Relaxed structures: FeAl

In FeAl, every Fe atom was replaced by Co or Ni. Each began in the structure of FeAl, and the atoms and the lattice relaxed within its symmetry.

FeAl (Pm-3m), spin-polarized, relaxed in PW91 (VASP):
{"group": "Pm-3m", "cell": {"a": 2.873}, "sites": [["Al", "1a", 0, 0, 0], ["Fe", "1b", 0.5, 0.5, 0.5]]}

CoAl (Pm-3m), relaxed in PW91 (VASP):
{"group": "Pm-3m", "cell": {"a": 2.851}, "sites": [["Al", "1a", 0, 0, 0], ["Co", "1b", 0.5, 0.5, 0.5]]}

CoAl (Pm-3m), relaxed in SCAN (GPAW):
{"group": "Pm-3m", "cell": {"a": 2.819}, "sites": [["Al", "1a", 0, 0, 0], ["Co", "1b", 0.5, 0.5, 0.5]]}

NiAl (Pm-3m), relaxed in PW91 (VASP):
{"group": "Pm-3m", "cell": {"a": 2.892}, "sites": [["Al", "1a", 0, 0, 0], ["Ni", "1b", 0.5, 0.5, 0.5]]}

NiAl (Pm-3m), relaxed in SCAN (GPAW):
{"group": "Pm-3m", "cell": {"a": 2.851}, "sites": [["Al", "1a", 0, 0, 0], ["Ni", "1b", 0.5, 0.5, 0.5]]}
